Relaxed structures: Na2Li2CaBi2

The amount of La in Na2Li2CaBi2 was varied, by putting it in place of one Ca atom in cells of 49 and 28 atoms. In each cell the atoms and the lattice relaxed.

La substituting for Ca in Na2Li2CaBi2 (R-3m), 14.3% La, relaxed in r2SCAN:
{"group": "R-3", "cell": {"a": 13.03, "c": 26.719}, "sites": [["Bi", "6c", 0, 0, 0.2637], ["Bi", "18f", 0.0467, 0.8088, 0.4047], ["Bi", "18f", 0.0472, 0.8112, 0.9259], ["Ca", "18f", 0.0523, 0.806, 0.6667], ["La", "3a", 0, 0, 0], ["Li", "6c", 0, 0, 0.3933], ["Li", "18f", 0.0485, 0.811, 0.2677], ["Li", "18f", 0.0486, 0.808, 0.0773], ["Na", "6c", 0, 0, 0.1385], ["Na", "18f", 0.0409, 0.8085, 0.5323], ["Na", "18f", 0.0454, 0.8104, 0.8006]]}

La substituting for Ca in Na2Li2CaBi2 (R-3m), 14.3% La, relaxed in PBEsol:
{"group": "R-3", "cell": {"a": 12.993, "c": 26.334}, "sites": [["Bi", "6c", 0, 0, 0.2653], ["Bi", "18f", 0.0469, 0.2379, 0.4028], ["Bi", "18f", 0.0473, 0.2361, 0.928], ["Ca", "18f", 0.052, 0.2456, 0.6666], ["La", "3a", 0, 0, 0], ["Li", "6c", 0, 0, 0.392], ["Li", "18f", 0.0483, 0.2375, 0.2701], ["Li", "18f", 0.0485, 0.2404, 0.0749], ["Na", "6c", 0, 0, 0.1386], ["Na", "18f", 0.0407, 0.233, 0.532], ["Na", "18f", 0.0456, 0.235, 0.8008]]}

La substituting for Ca in Na2Li2CaBi2 (R-3m), 14.3% La, relaxed in HSE06:
{"group": "R-3", "cell": {"a": 13.022, "c": 26.736}, "sites": [["Bi", "6c", 0, 0, 0.2639], ["Bi", "18f", 0.0469, 0.809, 0.4044], ["Bi", "18f", 0.0471, 0.8113, 0.9264], ["Ca", "18f", 0.0521, 0.8061, 0.6666], ["La", "3a", 0, 0, 0], ["Li", "6c", 0, 0, 0.3935], ["Li", "18f", 0.0484, 0.8108, 0.268], ["Li", "18f", 0.0485, 0.808, 0.0766], ["Na", "6c", 0, 0, 0.1386], ["Na", "18f", 0.0411, 0.8086, 0.5321], ["Na", "18f", 0.0452, 0.8102, 0.8007]]}

La substituting for Ca in Na2Li2CaBi2 (R-3m), 25% La, relaxed in r2SCAN:
{"group": "R-3m", "cell": {"a": 9.818, "c": 26.894}, "sites": [["Bi", "6c", 0, 0, 0.2625], ["Bi", "18h", 0.0013, 0.5007, 0.7396], ["Ca", "9e", 0, 0.5, 0], ["La", "3a", 0, 0, 0], ["Li", "6c", 0, 0, 0.402], ["Li", "18h", 0.0032, 0.5016, 0.4084], ["Na", "6c", 0, 0, 0.1379], ["Na", "18h", 0.0008, 0.5004, 0.1347]]}

La substituting for Ca in Na2Li2CaBi2 (R-3m), 25% La, relaxed in PBEsol:
{"group": "R-3m", "cell": {"a": 9.794, "c": 26.456}, "sites": [["Bi", "6c", 0, 0, 0.2651], ["Bi", "18h", 0.0016, 0.5008, 0.7375], ["Ca", "9e", 0, 0.5, 0], ["La", "3a", 0, 0, 0], ["Li", "6c", 0, 0, 0.3983], ["Li", "18h", 0.0029, 0.5015, 0.4065], ["Na", "6c", 0, 0, 0.1383], ["Na", "18h", 0.0013, 0.5007, 0.1348]]}
